Crystal record: V4AgCuC2 (P-6m2)

This crystal was derived from V4AuCuC2 (P-6m2) by replacing Au by Ag.

We optimised the atoms and lattice with plane-wave r2SCAN in our DFT code, keeping the symmetry. We then ran the hybrid HSE06 (our DFT code) on the result. For comparison we relaxed it with PBEsol (our DFT code).

Computing times, on virtual CPUs of a shared AMD EPYC server
Method | k-points | One run
r2SCAN (our DFT code) | 14×14×3 | 39 s on 1 CPU
PBEsol (our DFT code) | 14×14×3 | 21 s on 1 CPU
SCAN (GPAW) | 14×14×3 | not given
HSE06 (our DFT code) | 11×11×3 | 41 s on 4 CPUs
HISS (our DFT code) | 11×11×3 | 52 s on 4 CPUs
One run is the wall time to compute the 8-atom cell from scratch, at fixed geometry with those k-points, plus any analysis of its bands, orbitals and charges, which differs between methods.

The formation energy's elemental references include diamond-cubic C. The resistivity is only the part that phonons cause in a perfect, ordered crystal, by the Boltzmann equation with harmonic phonons and no thermal expansion. In tests, half of 74 compounds measured 1.1 to 2 times r2SCAN's value, or 1.2 to 2.1 times PBEsol's, in part from their defects. A quarter measured more, carbides often several times as much, and a few about a third less than was computed. The mean over directions is the inverse of the mean conductivity, and is near a polycrystal's value. HSE06 tends to make a metal's bands too wide and its moments too large, so a GGA is often nearer to measurement. The density of states is a broadened average over interpolated bands, and can be 20% or more from the value at the Fermi level itself.

Property | r2SCAN | HSE06 | PBEsol
Formation energy (eV/atom) | −0.295 | n/a | −0.286
Volume per atom (Å³) | 11.90 | n/a | 11.66
Resistivity from phonons at 300 K (mean over directions), in μΩ cm | 41.2 | n/a | 29.6
Bulk modulus (GPa) | n/a | n/a | 183
Density of states at E_F (states/eV per atom) | 0.71 | 0.58 | 0.70

It has no band gap in r2SCAN, and the states at the Fermi level are mainly V d. It has none in HSE06 or HISS either.

At 0 K, r2SCAN finds no imaginary vibration in a supercell of 400 atoms.

The crystal is hexagonal (P-6m2). Its primitive cell in POSCAR format:
V4AgCuC2
1.0
2.8853 0 0
-1.4426 2.4987 0
0 0 13.2043
C V Cu Ag
2 4 1 1
Direct
0.6667 0.3333 0.2405
0.6667 0.3333 0.7595
0 0 0.323
0 0 0.677
0.3333 0.6667 0.157
0.3333 0.6667 0.843
0 0 0
0.3333 0.6667 0.5